Relaxed structures: InGaSTe

In InGaSTe, a fraction x of the Ga atoms was replaced by Al. Every composition used one cell of 8 atoms with 2 of these sites, and the atoms and the lattice relaxed.

InGaSTe (C2), relaxed in revTPSS (VASP):
{"group": "C2", "cell": {"a": 10.295, "b": 8.028, "c": 6.531, "beta": 128.2}, "sites": [["Ga", "2a", 0, 0.5145, 0], ["Ga", "2a", 0, 0.9473, 0], ["In", "2b", 0, 0.0261, 0.5], ["In", "2b", 0, 0.5223, 0.5], ["S", "4c", 0.1549, 0.6756, 0.3739], ["Te", "4c", 0.1843, 0.3193, 0.9483]]}

InGaSTe (C2), relaxed in PBEsol (CP2K):
{"group": "C2", "cell": {"a": 10.326, "b": 8.083, "c": 6.515, "beta": 128.07}, "sites": [["Ga", "2a", 0, 0.5132, 0], ["Ga", "2a", 0, 0.9372, 0], ["In", "2b", 0, 0.0322, 0.5], ["In", "2b", 0, 0.5257, 0.5], ["S", "4c", 0.1536, 0.676, 0.3711], ["Te", "4c", 0.1851, 0.3199, 0.9473]]}

In2AlGaS2Te2 (C2), unstable to distortion according to a learned potential, relaxed in PBEsol (CP2K):
{"group": "C2", "cell": {"a": 10.428, "b": 8.114, "c": 6.439, "beta": 127.84}, "sites": [["Al", "2a", 0, 0.9197, 0], ["Ga", "2a", 0, 0.5052, 0], ["In", "2b", 0, 0.0336, 0.5], ["In", "2b", 0, 0.5338, 0.5], ["S", "4c", 0.1483, 0.6818, 0.3599], ["Te", "4c", 0.1863, 0.3221, 0.9433]]}

InAlSTe (C2), unstable to distortion according to a learned potential, relaxed in revTPSS (VASP):
{"group": "C2", "cell": {"a": 10.435, "b": 8.199, "c": 6.414, "beta": 127.65}, "sites": [["Al", "2a", 0, 0.5135, 0], ["Al", "2a", 0, 0.9168, 0], ["In", "2b", 0, 0.0332, 0.5], ["In", "2b", 0, 0.5261, 0.5], ["S", "4c", 0.1453, 0.6798, 0.358], ["Te", "4c", 0.183, 0.3254, 0.9476]]}

InAlSTe (C2), unstable to distortion according to a learned potential, relaxed in PBEsol (CP2K):
{"group": "C2", "cell": {"a": 10.415, "b": 8.183, "c": 6.399, "beta": 127.58}, "sites": [["Al", "2a", 0, 0.513, 0], ["Al", "2a", 0, 0.9215, 0], ["In", "2b", 0, 0.0347, 0.5], ["In", "2b", 0, 0.5272, 0.5], ["S", "4c", 0.147, 0.6792, 0.3601], ["Te", "4c", 0.1845, 0.3226, 0.9483]]}
